Relaxed structures: Pt2Sn3

Films of Pt2Sn3 were cut with (10-10), (11-20) or (10-11) faces. Each has the bulk's composition, and bare surfaces. The in-plane lattice was held at the bulk's, and all atoms relaxed.

The (11-20) surface of Pt2Sn3 (R-3c), 10.2 Å film, relaxed in r2SCAN:
30
Lattice="9.7175 0.0054 0 -0.0974 6.9036 0 0 0 22.1348" pbc="T T F"
Sn 2.381 3.453 6.626
Sn 8.947 1.144 6.66
Sn 5.532 5.768 6.66
Pt 1.617 1.192 7.665
Pt 3.145 5.714 7.665
Pt 6.519 1.162 7.804
Pt 7.96 5.75 7.804
Sn 4.078 1.262 8.71
Sn 0.683 5.644 8.71
Sn 7.239 3.456 8.769
Sn 0.724 2.298 9.882
Sn 4.037 4.608 9.882
Sn 7.288 0.004 10.086
Pt 3.209 2.258 11.038
Pt 1.553 4.648 11.038
Pt 8.067 2.261 11.097
Pt 6.411 4.651 11.097
Sn 2.429 0.001 12.049
Sn 5.583 2.301 12.253
Sn 8.896 4.611 12.253
Sn 8.937 1.265 13.425
Sn 2.381 3.453 13.366
Sn 5.542 5.647 13.425
Pt 1.66 1.159 14.331
Pt 3.101 5.747 14.331
Pt 6.476 1.195 14.469
Pt 8.003 5.717 14.469
Sn 4.088 1.141 15.475
Sn 7.239 3.456 15.509
Sn 0.673 5.765 15.475

The (11-20) surface of Pt2Sn3 (R-3c), 10.2 Å film, relaxed in PBEsol:
30
Lattice="9.6662 0 0 -0.1007 6.8698 0 0 0 22.1348" pbc="T T F"
Sn 8.899 1.165 6.689
Sn 2.366 3.435 6.691
Sn 5.5 5.705 6.689
Pt 1.616 1.158 7.675
Pt 3.116 5.712 7.675
Pt 6.478 1.145 7.798
Pt 7.92 5.725 7.798
Sn 4.065 1.261 8.746
Sn 0.667 5.609 8.746
Sn 7.199 3.435 8.761
Sn 0.709 2.28 9.877
Sn 4.023 4.59 9.877
Sn 7.25 0 10.089
Pt 3.18 2.259 11.045
Pt 1.552 4.611 11.045
Pt 8.013 2.259 11.09
Pt 6.385 4.611 11.09
Sn 2.417 0 12.046
Sn 5.542 2.28 12.258
Sn 8.857 4.59 12.258
Sn 8.898 1.261 13.389
Sn 2.366 3.435 13.374
Sn 5.5 5.609 13.389
Pt 1.645 1.145 14.336
Pt 3.087 5.725 14.336
Pt 6.449 1.158 14.46
Pt 7.949 5.712 14.46
Sn 4.066 1.165 15.446
Sn 7.199 3.435 15.444
Sn 0.667 5.705 15.446
